Crystal record: Mo3Mn2NiB (Fd-3m)

The starting structure is that of W3Mn3C (Fd-3m), with the Mn on one of its sites replaced by Ni, C replaced by B, and W replaced by Mo.

Method
VASP relaxed the atoms and the lattice in PBE, with PBE PAW potentials (B, Mn_pv, Ni_pv, Mo_pv), a 520 eV cutoff, Gaussian smearing of 0.1 eV and 4×4×4 k-points along the computed cell's own vectors. The spins are collinear and spin–orbit coupling is left out, so no moment has an orbital part. An atom's moment is the part within a sphere round it, so the atoms' moments needn't add up to the cell's. In a test, a search of spin orders like the one below ended with antiparallel spins for three in four known antiferromagnets, and with parallel ones for seven in eight ferromagnets.

Computing times, on virtual CPUs of a shared Intel Xeon server
Method | k-points | Work | Runs | Total CPU time
PBE (VASP) | 4×4×4 | 1 cell of 28 atoms, relaxed | 5 | 7.5 h
A total includes any relaxation, mostly from another method's geometry, and further runs for band edges, spin states, other properties or references, whose cells and meshes can differ.

The PBE formation energy is against the pure elements, each relaxed by the same method, and has no fitted corrections. In a test on known compounds, such values lay typically 0.05 eV per atom from measured enthalpies, and over 0.18 in one case of ten. It doesn't show whether the crystal is stable against other compounds.

Structure
The crystal is cubic, Fd-3m (No. 227, origin choice 1), with a = 11.161 Å. These and the sites are of the conventional cell, and the computed one has 28 atoms.

Element | Site | Position | Spin moment in PBE (μB)
B | 16c | 0.1250, 0.1250, 0.1250 | 0.00
Mn | 32e | 0.0783, 0.0783, 0.4217 | 0.00
Ni | 16d | 0.1250, 0.1250, 0.6250 | 0.00
Mo | 48f | 0, 0, 0.2021 | 0.00

Results
Property | Method and value
Net spin moment of the 28-atom cell | PBE gives 0.00 μB
Formation energy | PBE gives −0.026 eV/atom
Volume | PBE gives 12.41 Å³ per atom

In PBE the state given has no atom with a moment of 0.1 μB or more, and no gap or one of under 0.1 eV. Its spins started with sizes of 4 μB on Mn and 1.5 μB on Ni. The crystal was first relaxed from a start with parallel spins, and two other patterns of signs were then tried at that geometry. The first state is the one given. The nearest other had antiparallel spins that don't cancel, with a net moment of 0.11 μB for this cell, and lay within 1 meV per atom of Mn or Ni of it, above or below. So small a difference leaves the true order open. The relaxation kept the symmetry of the atoms and their starting spins. Any distortions of under 0.02 Å were then averaged out.